Relaxed structures from a DFT study of Na on Si's site in SiC (F-43m)

They can include metastable forms and reference structures, such as a clean host or a free molecule. Learned potentials proposed many of the starting structures, and made any amorphous part.

A periodic cell (C36NaSi35, charge -2, net moment 1 μB), relaxed in DD-RSH-CAM:
72
Lattice="0 -4.3567 8.7134 8.7134 0 4.3567 -4.3567 8.7134 0" pbc="T T T"
C -1.078 3.264 1.09
C 1.246 1.245 1.237
Si 2.182 0.03 2.171
Si 0.048 2.18 2.181
Si -2.174 4.359 2.172
Si 2.194 4.362 2.191
Si -0.002 6.535 2.173
C 1.097 -1.093 3.26
C -1.075 1.091 3.252
C 3.303 1.082 3.299
C 1.1 3.299 3.29
C -1.086 5.443 3.262
C 3.268 5.452 3.272
C 1.093 7.615 3.27
Si 0.012 0.01 4.326
Si -2.16 2.166 4.349
Si -2.175 6.533 4.347
Si 4.378 -0.001 4.367
Si 2.191 2.183 4.353
Si 6.509 2.213 4.367
Si 0.007 4.352 4.357
Si 4.348 4.381 4.361
Si 2.179 6.526 4.397
C 3.277 -1.097 5.445
C 1.102 1.083 5.438
C -1.061 3.259 5.411
C -3.258 5.436 5.441
C 1.058 5.415 5.449
C 5.45 5.444 5.446
C 5.461 1.085 5.457
C 3.273 3.269 5.453
C 3.114 7.468 5.595
Si 0.02 -2.149 6.493
Si 2.188 -0.007 6.531
Si 6.546 -0.042 6.541
Si 0.001 2.168 6.525
Si 4.366 2.177 6.537
Si -2.171 4.31 6.529
Si 2.175 4.356 6.541
Si 0 6.518 6.543
Si 4.328 6.534 6.531
C -3.116 3.111 7.463
C 1.11 -1.104 7.62
C 5.415 -1.093 7.641
C -1.054 1.052 7.624
C 3.268 1.09 7.619
C 1.086 3.256 7.623
C 5.455 3.261 7.625
C -1.098 5.435 7.618
C 3.276 5.409 7.654
Si 2.193 -2.185 8.749
Si 6.53 -2.184 8.7
Si 0.018 -0.019 8.707
Si 4.363 -0.004 8.711
Si -2.179 2.175 8.676
Si 2.181 2.172 8.714
Si -0.024 4.348 8.698
Si 4.36 4.339 8.727
C 5.415 -3.27 9.775
C 3.292 -1.053 9.802
C 7.629 -1.068 9.764
C 1.095 1.081 9.803
C 5.453 1.061 9.761
C 3.272 3.247 9.811
C -1.09 3.26 9.797
Si 4.35 -2.171 10.893
Si 6.542 0.007 10.878
Si 4.401 2.163 10.892
Si 2.145 4.339 10.857
C 7.415 -3.057 11.762
C 5.426 -1.059 11.978
Na 8.68 -4.324 13.031

A periodic cell (C36NaSi35, charge -3), relaxed in DD-RSH-CAM:
72
Lattice="0 -4.3567 8.7134 8.7134 0 4.3567 -4.3567 8.7134 0" pbc="T T T"
C -1.08 3.267 1.087
C 1.26 1.249 1.253
Si 2.188 0.036 2.182
Si 0.05 2.187 2.175
Si -2.175 4.358 2.166
Si 2.191 4.372 2.193
Si -0.001 6.549 2.18
C -1.074 1.102 3.246
C 1.094 -1.087 3.264
C 3.309 1.087 3.307
C 1.098 3.309 3.294
C -1.09 5.449 3.263
C 3.256 5.465 3.281
C 1.09 7.628 3.275
Si 0.004 0.017 4.327
Si -2.165 2.167 4.346
Si 6.536 2.191 4.316
Si 4.381 0.005 4.376
Si 2.189 2.188 4.353
Si 0 4.357 4.359
Si 4.343 4.387 4.359
Si -2.189 6.532 4.356
Si 2.17 6.54 4.405
C 3.268 -1.094 5.447
C 1.101 1.09 5.44
C -1.067 3.261 5.41
C -3.273 5.438 5.445
C 5.465 1.091 5.455
C 3.268 3.274 5.457
C 1.048 5.418 5.454
C 5.444 5.448 5.451
C 3.11 7.459 5.614
Si -0.039 -2.174 6.524
Si 2.176 -0.01 6.538
Si 6.543 -0.037 6.541
Si -0.005 2.169 6.527
Si 4.368 2.175 6.532
Si -2.186 4.311 6.528
Si 2.17 4.361 6.545
Si -0.011 6.524 6.547
Si 4.321 6.532 6.544
C -3.107 3.098 7.466
C 1.101 -1.107 7.623
C 5.409 -1.09 7.64
C -1.051 1.049 7.627
C 3.261 1.094 7.621
C 1.081 3.257 7.624
C 5.452 3.264 7.623
C -1.111 5.434 7.616
C 3.27 5.404 7.664
Si 6.524 -2.178 8.71
Si 0.019 -0.022 8.709
Si 4.358 -0.001 8.713
Si -2.177 2.17 8.677
Si 2.181 2.183 8.724
Si 4.354 4.336 8.736
Si -0.029 4.356 8.699
Si 2.188 -2.182 8.751
C 5.401 -3.275 9.766
C 7.632 -1.054 9.756
C 3.287 -1.046 9.806
C 1.09 1.09 9.807
C 5.447 1.066 9.76
C -1.094 3.263 9.799
C 3.267 3.254 9.821
Si 4.356 -2.165 10.891
Si 6.536 0.003 10.878
Si 4.396 2.168 10.897
Si 2.17 4.396 10.89
C 7.456 -3.098 11.811
C 5.412 -1.044 11.987
Na 8.709 -4.352 13.067

A periodic cell (C36NaSi35, charge +1), relaxed in DD-RSH-CAM:
72
Lattice="0 -4.3567 8.7134 8.7134 0 4.3567 -4.3567 8.7134 0" pbc="T T T"
C -1.087 3.269 1.09
C 1.291 1.286 1.286
Si 2.225 -0.012 2.219
Si -0.008 2.22 2.214
Si -2.178 4.357 2.187
Si 2.179 4.363 2.18
Si 0.001 6.527 2.178
C 1.095 -1.089 3.267
C -1.084 1.097 3.26
C 3.298 1.098 3.296
C 1.103 3.291 3.288
C -1.088 5.445 3.268
C 3.262 5.453 3.272
C 1.087 7.623 3.269
Si 0.008 0.015 4.343
Si 2.137 6.499 4.347
Si 4.371 0.001 4.372
Si -2.177 2.181 4.352
Si 2.188 2.185 4.365
Si 6.496 2.224 4.371
Si -0.001 4.357 4.357
Si 4.343 4.372 4.364
Si -2.169 6.536 4.357
C 3.272 -1.089 5.445
C 1.096 1.089 5.439
C -1.071 3.254 5.424
C -3.267 5.445 5.442
C 5.451 1.095 5.454
C 3.269 3.275 5.454
C 1.067 5.425 5.457
C 5.447 5.446 5.451
C 3.071 7.427 5.647
Si 4.353 -2.178 6.533
Si 0.014 -2.137 6.49
Si 2.185 0.004 6.528
Si 0.008 2.17 6.53
Si 4.354 2.187 6.541
Si 2.173 4.349 6.543
Si -2.143 4.368 6.494
Si 6.5 0.018 6.575
Si 4.37 6.495 6.582
C -3.07 3.067 7.428
C 1.098 -1.095 7.618
C 5.421 -1.097 7.637
C -1.062 1.059 7.616
C 3.265 1.092 7.621
C 1.082 3.26 7.625
C 5.447 3.268 7.628
C -1.096 5.443 7.618
C 3.26 5.417 7.654
Si 6.527 -2.179 8.711
Si 2.219 -2.143 8.697
Si 0.015 -0.014 8.713
Si 4.352 0.005 8.707
Si -2.136 2.134 8.727
Si 2.171 2.173 8.709
Si 4.357 4.342 8.727
Si -0.013 4.351 8.699
C 5.413 -3.263 9.779
C 3.284 -1.063 9.811
C 7.619 -1.065 9.769
C 1.089 1.084 9.803
C 5.452 1.073 9.776
C -1.089 3.262 9.802
C 3.262 3.258 9.808
Si 4.356 -2.168 10.894
Si 6.537 0.003 10.883
Si 4.341 2.138 10.856
Si 2.134 4.343 10.852
C 7.421 -3.065 11.778
C 5.423 -1.056 11.976
Na 8.71 -4.355 13.068
